Relaxed structures from a DFT study of Sn on Mg's site in MgF2 (P42/mnm)

They can include metastable forms and reference structures, such as a clean host or a free molecule. Learned potentials proposed many of the starting structures, and made any amorphous part.

A periodic cell (F128Mg63Sn, charge +2), relaxed in r2SCAN:
192
Lattice="-9.2388 -9.2388 0 9.2388 -9.2388 0 0 -9.2388 12.1788" pbc="T T T"
F -1.353 -15.342 0.001
Mg 0.007 -13.852 0.001
F -3.224 -12.465 0.001
F 1.416 -12.482 0
F 6.031 -12.445 0
F 3.241 -10.657 0
F -6.098 -10.593 0
F -1.403 -10.646 0
Mg -4.608 -9.233 0
Mg 0 -9.239 0
Mg 4.608 -9.246 0
F 6.098 -7.885 0.001
F -7.843 -7.846 0.001
F -3.24 -7.821 0
F 1.403 -7.833 0.001
F -6.031 -6.034 0
F -1.416 -5.997 0.001
F 3.225 -6.014 0
Mg -4.619 -4.62 0
Mg -0.007 -4.626 0
Mg 4.62 -4.62 0
F 1.353 -3.136 0
F -1.395 -1.394 0.001
F -0.898 -17.581 1.525
Mg -2.38 -16.099 1.541
F -3.726 -14.752 1.515
F 0.91 -14.808 1.514
F -5.513 -12.966 1.515
F -0.924 -12.986 1.517
F 3.719 -12.96 1.528
Mg -6.858 -11.617 1.54
Mg -2.309 -11.55 1.518
Mg 2.312 -11.552 1.52
F -3.742 -10.163 1.516
F 0.916 -10.155 1.507
F -8.34 -10.136 1.525
F 5.566 -10.148 1.513
F -5.566 -8.331 1.513
F -0.916 -8.324 1.507
F 3.743 -8.314 1.516
Mg -2.311 -6.926 1.52
Mg 2.309 -6.927 1.518
F -3.719 -5.519 1.528
F 0.925 -5.492 1.516
F -0.91 -3.669 1.513
Mg 2.392 -16.089 1.596
Mg 6.847 -11.629 1.595
F -3.182 -17.097 3.035
F 1.382 -17.098 3.014
F -1.38 -15.298 3.035
F -3.224 -12.464 3.031
F 1.41 -12.48 3.03
F -7.858 -12.418 3.034
F -6.056 -10.62 3.035
F -1.401 -10.643 3.028
F 3.24 -10.649 3.03
F 7.857 -10.62 3.014
Mg 0 -9.239 3.012
Mg 4.619 -9.238 3.05
F -3.238 -7.829 3.031
F 1.402 -7.835 3.028
F -1.409 -5.998 3.031
F 3.225 -6.014 3.031
Mg 0 -4.617 3.05
F 3.229 -15.252 3.107
Mg -4.619 -13.859 3.061
Mg 0.001 -13.86 3.05
Mg 4.62 -13.859 3.074
F 6.01 -12.467 3.106
Mg -4.618 -9.239 3.05
Mg 0 -18.479 3.227
Mg -2.31 -11.551 4.548
F 0.917 -10.155 4.522
F -0.916 -8.323 4.523
Mg 2.312 -6.927 4.548
F 0.918 -19.396 4.637
F -0.919 -17.561 4.636
F 3.686 -17.581 4.562
Mg -2.32 -16.159 4.598
Mg 2.306 -16.173 4.611
F -3.706 -14.771 4.558
F 0.899 -14.793 4.562
F 5.531 -14.77 4.578
F -0.915 -12.96 4.56
F -5.532 -12.946 4.558
F 3.708 -12.948 4.579
F 8.341 -12.924 4.562
Mg -6.919 -11.559 4.597
Mg 2.314 -11.553 4.553
Mg 6.933 -11.545 4.61
F -3.718 -10.155 4.561
F 5.553 -10.137 4.562
F 3.72 -8.323 4.56
Mg -2.312 -6.926 4.553
F 0.916 -5.518 4.56
Mg 0.001 -9.24 6.004
F 1.4 -21.703 6.105
F -1.394 -19.872 6.112
F 3.225 -19.879 6.105
F -3.224 -17.078 6.105
F 1.394 -17.084 6.112
F -6.019 -15.258 6.07
F -1.399 -15.254 6.105
F 3.22 -15.259 6.111
Mg -4.619 -13.858 6.085
Mg 0 -13.859 6.09
Mg 4.619 -13.859 6.095
F -3.219 -12.459 6.069
F 1.4 -12.463 6.075
F 6.019 -12.459 6.11
F -1.393 -10.633 6.068
F 3.225 -10.64 6.074
Mg -4.619 -9.239 6.09
Mg 4.62 -9.239 6.09
F -3.224 -7.839 6.075
F 1.395 -7.845 6.067
F -1.4 -6.015 6.075
Mg 0 -4.62 6.09
Mg -0.001 -18.478 6.175
F 0.919 -10.156 7.543
F -0.918 -8.322 7.543
F -0.916 -22.2 7.62
Mg -2.311 -20.791 7.631
Mg 2.313 -20.792 7.627
F -3.719 -19.395 7.619
F -5.552 -17.581 7.618
F 3.719 -17.563 7.619
Mg -6.932 -16.173 7.569
Mg -2.313 -16.164 7.627
Mg 2.311 -16.167 7.632
Mg 6.92 -16.159 7.583
F -8.341 -14.794 7.617
F -3.708 -14.769 7.601
F 0.916 -14.758 7.619
F 5.532 -14.772 7.622
F -5.531 -12.948 7.601
F -0.898 -12.925 7.617
F 3.707 -12.947 7.622
Mg 2.32 -11.558 7.582
Mg -2.306 -11.544 7.569
F -3.686 -10.137 7.617
F 0.916 -19.395 7.657
F -0.916 -17.562 7.657
Mg 0 -9.239 8.954
Mg 0 -23.1 9.13
F -3.225 -21.704 9.148
F 1.409 -21.719 9.149
F 3.239 -19.889 9.149
Mg -4.618 -18.479 9.13
Mg 4.618 -18.478 9.129
F -3.239 -17.068 9.149
F 6.056 -17.097 9.144
F -6.01 -15.251 9.073
F 3.225 -15.254 9.149
F 7.858 -15.299 9.145
F -1.409 -15.238 9.149
Mg -4.619 -13.858 9.106
Mg 0 -13.857 9.129
Mg 4.62 -13.859 9.119
F -3.228 -12.466 9.072
F 1.381 -12.419 9.144
F 3.183 -10.621 9.144
F -1.401 -19.882 9.152
Mg 0 -18.479 9.167
F -7.856 -17.098 9.165
F 1.401 -17.075 9.151
F -1.382 -10.62 9.165
Mg -6.847 -16.089 10.584
Mg 6.858 -16.101 10.639
Mg -2.392 -11.628 10.584
Mg 2.38 -11.618 10.638
F 0.91 -24.048 10.667
F -0.925 -22.226 10.664
F 3.719 -22.198 10.652
Mg -2.309 -20.79 10.662
Mg 2.311 -20.792 10.659
F -3.742 -19.404 10.663
F 0.916 -19.393 10.672
F 5.566 -19.387 10.666
F -5.566 -17.57 10.667
F -0.915 -17.562 10.672
F 3.742 -17.554 10.663
F 8.34 -17.58 10.653
Mg -2.311 -16.165 10.659
Mg 2.309 -16.168 10.662
F -3.719 -14.758 10.652
F 5.513 -14.752 10.665
F 0.925 -14.731 10.663
F 3.726 -12.966 10.664
F -0.91 -12.91 10.666
F 0.899 -10.137 10.653
Sn -0.001 -9.24 12.173

A periodic cell (F128Mg63Sn), relaxed in r2SCAN:
192
Lattice="-9.2388 -9.2388 0 9.2388 -9.2388 0 0 -9.2388 12.1788" pbc="T T T"
F 7.572 -10.714 -0.001
Mg -2.322 -16.172 1.544
F -3.704 -14.786 1.523
F 0.921 -14.738 1.544
F -5.501 -12.987 1.505
F -0.925 -12.962 1.513
F 3.703 -12.955 1.534
Mg -2.316 -11.554 1.514
Mg 2.303 -11.555 1.52
F -3.721 -10.153 1.504
F 0.905 -10.154 1.508
F 5.478 -10.178 1.549
F -5.549 -8.333 1.534
F -0.921 -8.327 1.507
F 3.708 -8.326 1.511
Mg -2.319 -6.926 1.517
Mg 2.305 -6.93 1.514
F -3.719 -5.534 1.536
F 0.906 -5.522 1.504
F -0.914 -3.694 1.531
Mg 2.352 -16.102 1.562
Mg -6.865 -11.615 1.573
Mg 6.845 -11.604 1.562
F -0.944 -17.541 1.729
F -8.197 -10.273 1.96
F -3.223 -12.466 3.037
F 1.389 -12.46 3.041
F -1.406 -10.643 3.029
F 3.206 -10.641 3.043
Mg -4.615 -9.249 3.048
Mg -0.006 -9.241 3.016
F -3.229 -7.841 3.033
F 1.393 -7.839 3.028
F -1.406 -6.014 3.033
F 3.218 -6.024 3.036
Mg 0.003 -4.627 3.046
F -3.253 -17.068 3.067
F 1.394 -17.052 3.065
F 3.228 -15.251 3.085
F -1.423 -15.239 3.067
Mg -4.614 -13.873 3.055
Mg -0.014 -13.855 3.051
Mg 4.611 -13.864 3.057
F -7.768 -12.56 3.085
F 6 -12.482 3.086
F -5.919 -10.719 3.088
F 7.803 -10.645 3.062
Mg 4.599 -9.238 3.051
Mg -0.014 -18.474 3.189
F 0.906 -10.155 4.526
F -0.919 -8.326 4.526
F 3.695 -17.582 4.563
Mg -2.324 -16.167 4.583
Mg 2.299 -16.174 4.59
F -3.714 -14.774 4.574
F 0.899 -14.772 4.572
F 5.523 -14.776 4.567
F -5.52 -12.967 4.579
F 3.701 -12.954 4.569
F -0.915 -12.944 4.569
F 8.334 -12.941 4.562
Mg -6.921 -11.565 4.584
Mg -2.316 -11.553 4.555
Mg 2.304 -11.557 4.559
Mg 6.924 -11.549 4.588
F -3.691 -10.138 4.571
F 5.521 -10.149 4.57
F 3.693 -8.334 4.57
Mg -2.317 -6.929 4.554
Mg 2.304 -6.93 4.554
F 0.891 -5.553 4.568
F 0.912 -19.402 4.667
F -0.929 -17.564 4.653
Mg -0.005 -9.242 6.019
F -1.406 -19.88 6.108
F -3.238 -17.074 6.101
F 1.39 -17.082 6.109
F 6.002 -17.073 6.071
F -6.022 -15.265 6.077
F -1.414 -15.252 6.101
F 3.214 -15.266 6.097
F 7.825 -15.25 6.072
Mg -4.621 -13.865 6.092
Mg -0.007 -13.862 6.09
Mg 4.615 -13.866 6.082
F -7.836 -12.475 6.101
F -3.221 -12.464 6.078
F 1.401 -12.475 6.074
F 6.016 -12.465 6.095
F -6.012 -10.651 6.101
F 3.226 -10.652 6.073
F -1.403 -10.64 6.067
Mg -4.626 -9.242 6.084
Mg 4.612 -9.243 6.089
F 1.393 -7.843 6.064
Mg -0.006 -4.622 6.083
Mg -0.007 -18.482 6.154
F 0.914 -10.16 7.506
F -0.926 -8.32 7.52
F -0.915 -22.183 7.603
Mg -2.317 -20.793 7.618
Mg 2.305 -20.794 7.615
F -3.692 -19.378 7.602
F 0.905 -19.395 7.647
F -5.544 -17.582 7.61
F -0.921 -17.567 7.648
F 3.692 -17.573 7.603
Mg -6.938 -16.172 7.584
Mg -2.318 -16.169 7.619
Mg 2.302 -16.17 7.62
Mg 6.915 -16.165 7.59
F -8.339 -14.771 7.601
F -3.713 -14.774 7.606
F 0.889 -14.793 7.605
F 5.523 -14.774 7.599
F -5.536 -12.952 7.605
F 3.717 -12.967 7.595
F -0.906 -12.942 7.611
Mg 2.317 -11.564 7.59
Mg -2.314 -11.546 7.586
F -3.717 -10.148 7.603
Mg -0.013 -9.232 8.984
Mg -0.012 -23.093 9.122
F -3.225 -21.706 9.137
F 1.39 -21.699 9.133
F -1.408 -19.883 9.145
F 3.206 -19.878 9.132
Mg -4.615 -18.489 9.125
Mg 4.599 -18.475 9.122
F -7.843 -17.05 9.108
F -3.23 -17.08 9.14
F 1.392 -17.079 9.146
F 5.986 -17.066 9.105
F -1.406 -15.254 9.141
F 3.216 -15.264 9.138
F -6.008 -15.249 9.088
F 7.815 -15.237 9.106
Mg -4.626 -13.862 9.117
Mg 0.001 -13.866 9.127
Mg 4.623 -13.874 9.119
F 1.47 -12.56 9.089
F -3.237 -12.48 9.088
F 3.32 -10.72 9.086
F -1.434 -10.643 9.114
Mg -0.007 -18.482 9.158
F 1.043 -10.271 10.213
F 8.295 -17.539 10.444
F 0.922 -23.976 10.629
F 3.704 -22.192 10.64
F 5.479 -19.415 10.625
F -5.547 -17.571 10.639
Mg 6.918 -16.171 10.629
Mg -6.885 -16.101 10.611
F -3.719 -14.771 10.638
F -0.915 -12.932 10.643
Mg -2.393 -11.603 10.614
Mg 2.374 -11.616 10.602
F -0.925 -22.201 10.661
Mg -2.317 -20.794 10.659
Mg 2.304 -20.794 10.654
F -3.721 -19.392 10.669
F 0.904 -19.393 10.665
F -0.921 -17.566 10.667
F 3.709 -17.565 10.662
Mg -2.319 -16.165 10.657
Mg 2.304 -16.171 10.66
F 0.906 -14.762 10.669
F 5.535 -14.786 10.651
F 3.738 -12.987 10.67
F 1.479 -26.087 12.175
F -1.377 -24.547 12.177
Mg 0.002 -23.112 12.176
F -3.221 -21.712 12.177
F 1.396 -21.706 12.176
F -6.071 -19.864 12.177
F -1.406 -19.882 12.176
F 3.213 -19.887 12.177
Mg -4.639 -18.469 12.176
Mg -0.006 -18.481 12.177
Mg 4.621 -18.496 12.177
F -3.241 -17.069 12.176
F 1.392 -17.079 12.177
F 6.055 -17.116 12.176
F 3.224 -15.266 12.176
F -5.977 -15.229 12.177
F -1.416 -15.242 12.177
Mg -4.628 -13.867 12.176
Mg 4.646 -13.895 12.177
Mg -0.014 -13.842 12.175
F -3.261 -12.524 12.177
F 1.381 -12.408 12.177
Sn 0.143 -9.406 12.175

A periodic cell (F128Mg63Sn, charge -2), relaxed in r2SCAN:
192
Lattice="-9.2388 -9.2388 0 9.2388 -9.2388 0 0 -9.2388 12.1788" pbc="T T T"
F -1.41 -15.207 0.032
F 1.425 -12.46 0.008
F 5.956 -12.504 0.005
F -1.41 -10.617 0.01
Mg -4.626 -9.242 0.002
Mg 0.001 -9.244 0.003
Mg 4.633 -9.246 0.005
F 1.411 -7.869 0
F -3.211 -7.842 0.013
F 5.969 -7.799 0.029
F -5.943 -5.977 0.001
F 3.209 -6.027 0.013
Mg -4.614 -4.621 0.004
Mg -0.029 -4.619 0.011
Mg 4.616 -4.621 0.008
F -1.456 -1.75 0.093
Mg 2.318 -16.16 1.538
Mg -2.349 -16.134 1.546
F -3.742 -14.745 1.549
F 3.708 -12.957 1.549
F -5.513 -12.91 1.487
F -0.888 -12.92 1.514
Mg -2.314 -11.555 1.518
Mg 2.319 -11.553 1.526
Mg -7.015 -11.512 1.501
F 0.908 -10.161 1.519
F 5.484 -10.196 1.524
F -3.695 -10.141 1.528
F 3.695 -8.355 1.529
F -5.506 -8.31 1.522
F -0.905 -8.33 1.521
Mg -2.304 -6.927 1.545
Mg 2.314 -6.943 1.523
F 0.875 -5.603 1.497
F -3.708 -5.541 1.545
F 0.932 -14.723 1.568
Mg 6.88 -11.641 1.611
F -0.965 -3.838 1.591
F -1.02 -17.459 1.878
F -8.572 -11.022 2.465
Mg -0.013 -13.842 3.05
F -3.212 -12.463 3.038
F -6.002 -10.654 3.035
F -1.401 -10.643 3.041
Mg -4.63 -9.247 3.047
Mg -0.003 -9.247 3.033
F 1.407 -7.864 3.038
Mg 0.002 -18.586 3.085
F 1.423 -17.122 3.068
F -3.304 -17.034 3.083
F 3.207 -15.271 3.071
F -1.466 -15.162 3.076
Mg 4.599 -13.898 3.061
Mg -4.678 -13.818 3.054
F 1.404 -12.455 3.056
F 5.983 -12.523 3.117
F 3.216 -10.646 3.05
F 7.595 -10.558 3.125
Mg 4.629 -9.255 3.053
F -3.216 -7.852 3.061
F -1.394 -6.045 3.081
F 3.225 -6.048 3.052
Mg 0.062 -4.654 3.069
F -7.486 -12.938 3.187
Mg -6.96 -11.577 4.519
F 0.922 -10.168 4.531
F -0.899 -8.341 4.545
F -0.902 -17.554 4.625
F 3.714 -17.568 4.578
Mg -2.309 -16.167 4.557
Mg 2.275 -16.203 4.576
F -3.725 -14.765 4.576
F 0.889 -14.78 4.565
F 5.507 -14.802 4.573
F 3.701 -12.963 4.575
F -5.416 -12.869 4.628
F -0.895 -12.93 4.578
F 8.371 -12.921 4.56
Mg -2.321 -11.561 4.562
Mg 2.32 -11.558 4.576
Mg 6.904 -11.566 4.611
F -3.703 -10.151 4.568
F 5.462 -10.193 4.606
F 3.698 -8.345 4.574
Mg -2.307 -6.945 4.603
Mg 2.311 -6.945 4.562
F 0.833 -5.655 4.632
F 0.94 -19.366 4.745
Mg 0.027 -9.274 6.045
F -1.442 -19.846 6.108
Mg -0.022 -18.458 6.136
F -3.215 -17.079 6.086
F 1.386 -17.066 6.13
F 6.016 -17.085 6.105
F 3.177 -15.258 6.073
F -6.027 -15.23 6.072
F -1.413 -15.246 6.097
F 7.803 -15.218 6.109
Mg 0 -13.863 6.093
Mg 4.601 -13.885 6.087
Mg -4.597 -13.845 6.098
F -7.794 -12.51 6.084
F -3.175 -12.471 6.113
F 1.412 -12.481 6.086
F 6.026 -12.496 6.119
F -1.385 -10.664 6.052
F -6.011 -10.641 6.082
F 3.212 -10.643 6.099
Mg -4.617 -9.242 6.094
Mg 4.616 -9.241 6.094
F 1.442 -7.875 6.079
Mg -0.001 -4.62 6.091
F -0.94 -8.37 7.426
F -0.833 -22.064 7.555
Mg -2.313 -20.777 7.624
Mg 2.312 -20.78 7.586
F -3.693 -19.372 7.61
F 0.902 -19.385 7.64
F 3.696 -17.581 7.615
F -5.474 -17.535 7.588
Mg -6.912 -16.157 7.582
Mg -2.317 -16.169 7.61
Mg 2.32 -16.168 7.623
F 5.426 -14.857 7.555
F -8.378 -14.799 7.626
F -3.697 -14.763 7.612
F 0.891 -14.803 7.604
F 3.727 -12.965 7.604
F -5.501 -12.922 7.613
F -0.886 -12.946 7.621
Mg 2.31 -11.56 7.627
Mg -2.275 -11.524 7.61
F -3.713 -10.157 7.609
F 0.907 -10.17 7.556
F -0.919 -17.559 7.651
Mg 6.973 -16.154 7.68
F 7.481 -14.765 9.01
Mg -0.061 -23.055 9.117
F -3.227 -21.673 9.135
F 1.399 -21.678 9.107
F -1.404 -19.864 9.149
F 3.219 -19.875 9.128
Mg -4.626 -18.471 9.134
Mg 4.626 -18.477 9.138
F -7.623 -17.145 9.076
F -3.217 -17.076 9.135
F 1.402 -17.085 9.146
F 5.97 -17.052 9.147
F -1.403 -15.27 9.131
F 3.214 -15.267 9.145
F -5.98 -15.201 9.07
Mg 0.016 -13.885 9.136
Mg 4.679 -13.91 9.123
Mg -4.592 -13.826 9.127
F 1.485 -12.59 9.099
F -3.201 -12.453 9.122
F 3.33 -10.709 9.093
F -1.424 -10.603 9.114
Mg -0.01 -9.145 9.11
Mg 0.005 -18.481 9.152
F 8.495 -16.724 9.685
F 1.055 -10.309 10.246
F 0.957 -23.892 10.586
F 3.714 -22.182 10.642
Mg 2.308 -20.798 10.644
Mg -6.874 -16.075 10.582
F -3.702 -14.767 10.638
F -0.921 -12.991 10.623
F 3.751 -12.996 10.632
Mg 2.373 -11.615 10.63
F -0.872 -22.116 10.696
Mg -2.313 -20.782 10.665
F -3.682 -19.362 10.655
F 0.907 -19.397 10.666
F 5.511 -19.41 10.659
F -0.906 -17.567 10.665
F 3.695 -17.587 10.664
F -5.493 -17.534 10.662
Mg -2.316 -16.174 10.661
Mg 2.316 -16.172 10.668
Mg 6.986 -16.17 10.668
F 0.887 -14.812 10.671
F 5.505 -14.809 10.704
Mg -2.307 -11.555 10.656
F 1.449 -25.939 12.109
F -5.933 -19.948 12.135
F 1.418 -12.526 12.144
Sn 0.035 -9.255 12.15
Mg 0.035 -23.11 12.175
F -3.21 -21.699 12.174
F 3.214 -19.883 12.174
F -1.42 -15.269 12.177

A periodic cell (F128Mg63Sn, charge -1, atomic moments summing to 0.5 μB), relaxed in r2SCAN:
192
Lattice="-9.2388 -9.2388 0 9.2388 -9.2388 0 0 -9.2388 12.1788" pbc="T T T"
F -1.398 -15.237 0.003
Mg 0.022 -13.873 -0.001
F -3.223 -12.451 -0.001
F 1.414 -12.459 -0.001
F 5.949 -12.492 0.003
F -1.405 -10.624 0
F 3.233 -10.643 0
Sn -9.195 -9.263 0.008
Mg -4.639 -9.24 0
Mg 0 -9.238 0
Mg 4.644 -9.239 0
F 1.407 -7.853 0.001
F -3.232 -7.833 0
F 5.991 -7.795 0.001
F -1.413 -6.017 0.001
F 3.225 -6.027 0.001
Mg -4.617 -4.617 0
Mg -0.021 -4.606 0.001
Mg 4.62 -4.619 0
F -1.421 -1.784 0.017
Mg -2.309 -16.149 1.543
F -3.714 -14.758 1.523
F -5.52 -12.959 1.521
F 3.703 -12.956 1.54
F -0.902 -12.921 1.508
Mg -6.934 -11.572 1.543
Mg 2.317 -11.551 1.522
Mg -2.315 -11.544 1.515
F 0.915 -10.151 1.508
F 5.534 -10.162 1.526
F -3.699 -10.131 1.522
F -5.537 -8.318 1.523
F -0.913 -8.325 1.509
F 3.705 -8.344 1.521
Mg -2.316 -6.926 1.524
Mg 2.319 -6.932 1.516
F 0.901 -5.562 1.504
F -3.704 -5.525 1.54
Mg 2.341 -16.105 1.56
F 0.936 -14.699 1.578
Mg 6.893 -11.617 1.577
F -0.934 -3.782 1.583
F -0.917 -17.388 1.991
F -8.376 -10.436 2.07
F -3.216 -12.455 3.04
F -1.398 -10.636 3.031
F 3.231 -10.642 3.041
Mg -4.629 -9.238 3.045
Mg 0.001 -9.238 3.013
Mg 4.63 -9.241 3.046
F -3.231 -7.836 3.042
F 1.402 -7.843 3.031
F 3.219 -6.021 3.041
F 1.455 -17.096 3.088
F -3.282 -17.033 3.079
F 3.233 -15.248 3.085
F -1.481 -15.134 3.095
Mg -4.62 -13.856 3.051
Mg 4.614 -13.865 3.056
Mg -0.02 -13.826 3.057
F -7.719 -12.632 3.108
F 5.995 -12.484 3.093
F 1.397 -12.441 3.05
F -5.958 -10.682 3.073
F 7.746 -10.623 3.11
F -1.397 -6.038 3.052
Mg 0.025 -4.656 3.057
Mg -0.013 -18.487 3.239
F 0.919 -10.151 4.516
F -0.916 -8.326 4.518
F 3.715 -17.566 4.579
Mg -2.317 -16.151 4.573
Mg 2.304 -16.172 4.592
F -3.726 -14.766 4.583
F 0.896 -14.773 4.568
F 5.523 -14.773 4.571
F 3.708 -12.95 4.572
F -5.497 -12.938 4.586
F -0.896 -12.911 4.585
F 8.347 -12.941 4.563
Mg -6.924 -11.562 4.568
Mg 6.919 -11.557 4.603
Mg -2.317 -11.542 4.555
Mg 2.319 -11.548 4.565
F 5.511 -10.157 4.585
F -3.697 -10.135 4.567
F 3.699 -8.34 4.566
Mg -2.319 -6.93 4.567
Mg 2.319 -6.933 4.554
F 0.889 -5.575 4.589
F 0.912 -19.41 4.722
F -0.917 -17.542 4.71
Mg 0.006 -9.239 6.003
F -1.417 -19.868 6.121
F -3.232 -17.067 6.097
F 1.403 -17.084 6.12
F 6.007 -17.069 6.082
F 3.211 -15.257 6.098
F -6.018 -15.249 6.074
F -1.418 -15.235 6.105
F 7.816 -15.233 6.076
Mg -4.615 -13.853 6.092
Mg 0.001 -13.858 6.09
Mg 4.614 -13.863 6.087
F -7.816 -12.481 6.103
F -3.211 -12.459 6.081
F 1.418 -12.479 6.074
F 6.018 -12.467 6.107
F -6.007 -10.646 6.095
F -1.404 -10.631 6.059
F 3.23 -10.648 6.083
Mg -4.619 -9.239 6.089
Mg 4.619 -9.238 6.09
F 1.416 -7.848 6.059
Mg 0 -4.619 6.089
Mg -0.007 -18.477 6.177
F 0.916 -10.171 7.471
F -0.914 -8.303 7.458
F -0.891 -22.142 7.59
Mg -2.319 -20.783 7.626
Mg 2.319 -20.784 7.611
F -3.699 -19.374 7.613
F -5.515 -17.559 7.597
F 3.696 -17.582 7.611
Mg -6.922 -16.159 7.578
Mg -2.318 -16.166 7.615
Mg 2.317 -16.174 7.623
Mg 6.923 -16.152 7.609
F -8.346 -14.773 7.616
F -3.707 -14.764 7.606
F 0.897 -14.805 7.594
F 5.499 -14.775 7.593
F 3.727 -12.95 7.597
F -5.522 -12.941 7.608
F -0.894 -12.943 7.611
Mg 2.316 -11.564 7.607
Mg -2.305 -11.545 7.586
F -3.715 -10.15 7.599
F 0.916 -19.388 7.661
F -0.919 -17.564 7.664
Mg 0.003 -9.226 8.941
Mg -0.024 -23.058 9.122
F -3.218 -21.695 9.139
F 1.398 -21.676 9.126
F -1.4 -19.874 9.148
F 3.231 -19.878 9.137
Mg -4.628 -18.474 9.133
Mg 4.629 -18.477 9.133
F -7.757 -17.086 9.076
F -3.231 -17.071 9.138
F 1.4 -17.081 9.148
F 5.953 -17.03 9.103
F -1.396 -15.273 9.129
F 3.218 -15.263 9.138
F -5.992 -15.232 9.084
F 7.728 -15.092 9.073
Mg 0.021 -13.889 9.123
Mg 4.622 -13.862 9.128
Mg -4.612 -13.849 9.123
F 1.484 -12.584 9.084
F -3.231 -12.467 9.095
F 3.285 -10.684 9.101
F -1.454 -10.623 9.087
Mg 0 -18.478 9.167
F 8.354 -17.307 10.128
F 0.917 -10.336 10.175
F 0.938 -23.929 10.594
F 3.705 -22.19 10.639
Mg -6.887 -16.091 10.601
Mg 6.935 -16.144 10.635
F -3.701 -14.758 10.639
F -0.932 -13.014 10.603
Mg -2.337 -11.606 10.62
Mg 2.317 -11.571 10.636
F -0.901 -22.155 10.676
Mg -2.316 -20.784 10.664
Mg 2.317 -20.789 10.655
F -3.699 -19.369 10.655
F 0.914 -19.39 10.671
F 5.538 -19.397 10.653
F -5.536 -17.555 10.655
F -0.914 -17.563 10.671
F 3.704 -17.582 10.659
Mg -2.316 -16.164 10.656
Mg 2.317 -16.172 10.664
F 0.902 -14.796 10.67
F 5.522 -14.76 10.66
F 3.717 -12.964 10.653
F 1.42 -25.916 12.161
F -5.964 -19.941 12.176
F -5.943 -15.221 12.176
F 1.403 -12.484 12.174
